Relaxed structures: Rb4CuSi2O7

In Rb4CuSi2O7, one O atom in 14 (site 3 of 4) was replaced by N or S. All runs used one cell of 28 atoms, in which the atoms and the lattice relaxed.

Rb4CuSi2O7 (P-1), spin-polarized, relaxed in r2SCAN:
{"group": "P-1", "cell": {"a": 6.279, "b": 7.132, "c": 7.157, "alpha": 114.57, "beta": 100.42, "gamma": 107.87}, "sites": [["Cu", "1a", 0, 0, 0], ["O", "1h", 0.5, 0.5, 0.5], ["O", "2i", 0.0246, 0.2598, 0.2671], ["O", "2i", 0.2957, 0.6416, 0.263], ["O", "2i", 0.3133, 0.2297, 0.0638], ["Rb", "2i", 0.1804, 0.4203, 0.7793], ["Rb", "2i", 0.4358, 0.9567, 0.7236], ["Si", "2i", 0.2825, 0.4202, 0.2751]]}

Rb4CuSi2O7 (P-1), spin-polarized, relaxed in PBEsol:
{"group": "P-1", "cell": {"a": 6.237, "b": 7.115, "c": 7.145, "alpha": 114.73, "beta": 99.98, "gamma": 107.87}, "sites": [["Cu", "1a", 0, 0, 0], ["O", "1h", 0.5, 0.5, 0.5], ["O", "2i", 0.0209, 0.2592, 0.2665], ["O", "2i", 0.2955, 0.6445, 0.2638], ["O", "2i", 0.3148, 0.2293, 0.0619], ["Rb", "2i", 0.1809, 0.4227, 0.7831], ["Rb", "2i", 0.4366, 0.9552, 0.7229], ["Si", "2i", 0.2818, 0.4207, 0.2747]]}

Rb4CuSi2O7 (P-1), spin-polarized, relaxed in r2SCAN+D4:
{"group": "P-1", "cell": {"a": 6.255, "b": 7.097, "c": 7.121, "alpha": 114.5, "beta": 100.43, "gamma": 107.73}, "sites": [["Cu", "1a", 0, 0, 0], ["O", "1h", 0.5, 0.5, 0.5], ["O", "2i", 0.0239, 0.26, 0.268], ["O", "2i", 0.2943, 0.6428, 0.2627], ["O", "2i", 0.3128, 0.2299, 0.0627], ["Rb", "2i", 0.1807, 0.4183, 0.7774], ["Rb", "2i", 0.4366, 0.9569, 0.7238], ["Si", "2i", 0.2816, 0.4206, 0.2749]]}

N substituting for O (site 3 of 4) in Rb4CuSi2O7 (P-1), 1 in 14, spin-polarized, relaxed in r2SCAN:
28
Lattice="-3.5086 3.2561 6.1081 -4.1049 -6.8823 -0.0066 4.9617 -3.5663 6.0395" pbc="T T T"
O -4.856 -6.096 1.601
Si -3.584 -5.06 1.679
O -2.706 -5.276 3.061
Si -1.794 -5.512 4.433
Rb 1.848 -2.868 4.362
O -1.395 -7.055 4.499
O -0.55 -4.437 4.468
Rb -4.405 -2.901 4.451
O -3.656 -0.188 4.494
Rb 1.411 -6.753 4.685
Rb -0.84 0.123 4.745
O 3.561 -4.899 5.615
O -2.685 -4.967 5.711
Cu -1.331 -3.59 6.07
Cu -3.503 3.219 6.09
O 0.015 -2.209 6.42
O -6.219 -2.349 6.497
Rb -1.87 -7.296 7.433
Rb -4.057 -0.403 7.424
N 1.029 -6.957 7.692
Rb 1.767 -4.185 7.714
O -2.114 -2.742 7.67
Si -0.86 -1.677 7.717
O -1.242 -0.128 7.667
Rb -4.488 -4.329 7.792
O 0.058 -1.945 9.071
Si 0.942 -2.202 10.45
O 2.215 -1.16 10.499

N substituting for O (site 3 of 4) in Rb4CuSi2O7 (P-1), 1 in 14, spin-polarized, relaxed in PBEsol (doubtful):
28
Lattice="-3.467 3.2528 6.0967 -4.0651 -6.8632 -0.0181 4.9534 -3.5701 6.0612" pbc="T T T"
O -4.834 -6.072 1.576
Si -3.55 -5.04 1.666
O -2.666 -5.273 3.052
Si -1.752 -5.504 4.434
Rb -4.35 -2.899 4.431
Rb 1.868 -2.875 4.372
O -1.352 -7.055 4.495
O -0.504 -4.424 4.473
O -3.609 -0.201 4.479
Rb 1.422 -6.739 4.725
Rb -0.828 0.124 4.77
O 3.546 -4.903 5.64
O -2.653 -4.958 5.715
Cu -1.296 -3.581 6.068
Cu -3.462 3.214 6.078
O 0.054 -2.201 6.411
O -6.136 -2.335 6.467
Rb -1.803 -7.282 7.415
Rb -3.996 -0.398 7.387
N 1.059 -6.939 7.715
Rb 1.771 -4.185 7.729
O -2.086 -2.74 7.663
Si -0.826 -1.67 7.716
O -1.211 -0.114 7.674
Rb -4.43 -4.308 7.783
O 0.099 -1.946 9.073
Si 0.981 -2.21 10.461
O 2.263 -1.168 10.516

N substituting for O (site 3 of 4) in Rb4CuSi2O7 (P-1), 1 in 14, spin-polarized, relaxed in r2SCAN+D4:
28
Lattice="-3.488 3.2459 6.0887 -4.1034 -6.8599 -0.02 4.9401 -3.5311 6.0118" pbc="T T T"
O -4.852 -6.079 1.59
Si -3.586 -5.036 1.661
O -2.701 -5.251 3.037
Rb 1.841 -2.844 4.341
Si -1.79 -5.488 4.407
O -0.548 -4.412 4.439
Rb -4.39 -2.889 4.427
O -1.393 -7.03 4.473
O -3.631 -0.196 4.478
Rb 1.404 -6.724 4.644
Rb -0.826 0.124 4.714
O 3.543 -4.866 5.594
O -2.681 -4.944 5.684
Cu -1.33 -3.567 6.04
Cu -3.482 3.209 6.072
O 0.011 -2.184 6.386
O -6.203 -2.332 6.457
Rb -1.881 -7.251 7.402
Rb -4.049 -0.389 7.408
N 1.001 -6.901 7.646
O -2.114 -2.721 7.639
O -1.246 -0.106 7.631
Rb 1.755 -4.151 7.677
Si -0.863 -1.653 7.682
Rb -4.48 -4.306 7.752
O 0.055 -1.919 9.035
Si 0.943 -2.177 10.409
O 2.213 -1.131 10.453

S substituting for O (site 3 of 4) in Rb4CuSi2O7 (P-1), 1 in 14, spin-polarized, relaxed in r2SCAN:
28
Lattice="-3.5615 3.2556 6.1504 -4.1296 -7.0081 0.0808 5.0188 -3.7292 6.157" pbc="T T T"
O -4.867 -6.253 1.708
Si -3.527 -5.339 1.858
O -2.8 -5.623 3.296
Rb 1.786 -2.987 4.401
O -3.817 -0.132 4.53
Si -1.797 -5.763 4.618
O -0.594 -4.64 4.576
O -1.347 -7.293 4.689
Rb -4.344 -2.978 4.771
Rb -0.946 0.113 4.834
O 3.547 -4.936 5.648
O -2.654 -5.209 5.919
Cu -3.547 3.214 6.126
Cu -1.335 -3.773 6.189
O -0.031 -2.324 6.484
O -6.169 -2.66 6.78
Rb -4.091 -0.43 7.461
Rb -1.929 -7.555 7.551
O -1.284 -0.246 7.74
S 1.171 -7.02 7.84
Rb 1.833 -4.084 7.833
O -2.138 -2.869 7.76
Si -0.892 -1.793 7.792
Rb -4.459 -4.577 8.024
O 0.053 -2.042 9.142
Si 0.885 -2.299 10.562
O 2.201 -1.307 10.636
Rb -2.106 -3.686 10.771

S substituting for O (site 3 of 4) in Rb4CuSi2O7 (P-1), 1 in 14, spin-polarized, relaxed in PBEsol:
28
Lattice="-3.5133 3.2514 6.1493 -4.0697 -7.0149 0.0916 4.9994 -3.7731 6.2098" pbc="T T T"
O -4.851 -6.229 1.678
Si -3.481 -5.356 1.883
O -2.854 -5.627 3.382
Rb 1.793 -3.006 4.423
O -3.787 -0.147 4.523
O -0.576 -4.642 4.595
O -1.31 -7.311 4.696
Si -1.778 -5.776 4.656
Rb -4.315 -3.037 4.739
Rb -0.944 0.073 4.895
O 3.516 -4.951 5.672
O -2.603 -5.242 5.995
Cu -3.491 3.2 6.142
Cu -1.293 -3.795 6.229
O 0.015 -2.346 6.495
O -6.027 -2.735 6.858
Rb -4.012 -0.469 7.411
Rb -1.811 -7.611 7.529
O -2.064 -2.916 7.828
Si -0.828 -1.817 7.827
O -1.249 -0.269 7.777
S 1.259 -7.071 7.873
Rb 1.822 -4.143 7.887
Rb -4.357 -4.619 8.066
O 0.166 -2.044 9.155
Si 0.938 -2.34 10.611
O 2.282 -1.382 10.742
Rb -2.063 -3.635 10.816

S substituting for O (site 3 of 4) in Rb4CuSi2O7 (P-1), 1 in 14, spin-polarized, relaxed in r2SCAN+D4:
28
Lattice="-3.5354 3.243 6.122 -4.1486 -6.97 0.0461 4.9995 -3.6539 6.1065" pbc="T T T"
O -4.863 -6.235 1.694
Si -3.544 -5.287 1.806
O -2.762 -5.56 3.217
Rb 1.775 -2.945 4.364
O -0.582 -4.594 4.527
O -3.778 -0.141 4.51
O -1.351 -7.245 4.628
Si -1.787 -5.713 4.557
Rb -4.31 -2.934 4.732
Rb -0.922 0.139 4.786
O 3.535 -4.876 5.625
O -2.658 -5.158 5.847
Cu -1.335 -3.729 6.132
Cu -3.523 3.207 6.094
O -0.039 -2.278 6.433
O -6.181 -2.594 6.673
Rb -4.099 -0.395 7.447
Rb -1.98 -7.469 7.493
O -2.155 -2.824 7.693
Si -0.911 -1.748 7.733
O -1.297 -0.2 7.68
S 1.091 -6.902 7.753
Rb 1.834 -4.004 7.775
Rb -4.474 -4.52 7.941
O 0.02 -1.998 9.092
Si 0.884 -2.239 10.496
O 2.185 -1.227 10.54
Rb -2.085 -3.688 10.682

S substituting for O (site 3 of 4) in Rb4CuSi2O7 (P-1), 1 in 14, spin-polarized, relaxed in HSE06:
28
Lattice="-3.5965 3.2531 6.2116 -4.1205 -7.0616 0.1416 5.0432 -3.8307 6.2592" pbc="T T T"
O -4.89 -6.272 1.73
Si -3.515 -5.435 1.961
O -2.923 -5.701 3.463
Rb 1.753 -3.015 4.448
O -3.9 -0.116 4.593
Si -1.845 -5.825 4.727
O -0.659 -4.689 4.655
O -1.355 -7.343 4.775
Rb -4.475 -3.056 4.805
Rb -1.01 0.075 4.967
O 3.539 -4.962 5.667
O -2.654 -5.291 6.063
Cu -3.582 3.204 6.2
Cu -1.34 -3.847 6.305
O -0.018 -2.409 6.586
O -6.149 -2.828 7.02
Rb -4.079 -0.543 7.51
Rb -1.833 -7.699 7.618
O -2.073 -2.974 7.92
Si -0.846 -1.88 7.914
O -1.28 -0.344 7.862
S 1.299 -7.201 7.987
Rb 1.852 -4.219 7.986
Rb -4.401 -4.704 8.196
O 0.152 -2.099 9.229
Si 0.881 -2.377 10.7
O 2.226 -1.438 10.851
Rb -2.163 -3.637 10.953
